Relaxed structures: Sr2HfZrO6

In Sr2HfZrO6, every Zr atom was replaced by Ti or Pb. Each began in the structure of Sr2HfZrO6, and the atoms and the lattice relaxed within its symmetry.

Sr2HfTiO6 (P4/mmm), held on the lattice of Sr2HfZrO6, relaxed in PBE (VASP):
{"group": "P4/mmm", "cell": {"a": 5.879, "c": 4.156}, "sites": [["Hf", "1a", 0, 0, 0], ["O", "1b", 0, 0, 0.5], ["O", "1d", 0.5, 0.5, 0.5], ["O", "4j", 0.256, 0.256, 0], ["Sr", "2e", 0, 0.5, 0.5], ["Ti", "1c", 0.5, 0.5, 0]]}
